CaVSi (P4/nmm)

CaVSi was modelled from CaMnSi (P4/nmm) by replacing Mn by V.

How was it computed?
The geometry is from PBEsol (GPAW, 500 eV cutoff) under symmetry constraints. Values from the machine-learned potential MACE-MPA-0 follow a separate relaxation.

Computing times, on virtual CPUs of a shared server
Method | k-points | One run
PBEsol (GPAW) | 10×10×5 | 5.1 min on 2 CPUs
r2SCAN (VASP) | 10×10×5 | not given
MACE-MPA-0 | n/a | under 1 s on 1 CPU
One run is the wall time to compute the 6-atom cell from scratch, at fixed geometry with those k-points, plus any analysis of its bands, orbitals and charges, which differs between methods.

The density of states is a broadened average over interpolated bands, and can be 20% or more from the value at the Fermi level itself.

What does the calculation predict?
Property | PBEsol | MACE-MPA-0
Formation energy (eV/atom) | −0.365 | −0.343
Volume per atom (Å³) | 19.79 | 21.06
Bulk modulus (GPa) | n/a | 56
Density of states at E_F (states/eV per atom) | 0.69 | n/a

It has no band gap in PBEsol, and the states at the Fermi level are mainly V d.

What is known of its stability?
At 0 K, MACE-MPA-0 finds no imaginary vibration in a supercell of 24 atoms.

Where are the atoms?
The crystal is tetragonal, P4/nmm (No. 129, origin choice 1), with a = 3.889 Å, c = 7.855 Å. Its sites are Si 2c (1/2, 0, 0.203); Ca 2c (0, 1/2, 0.337); V 2a (0, 0, 0).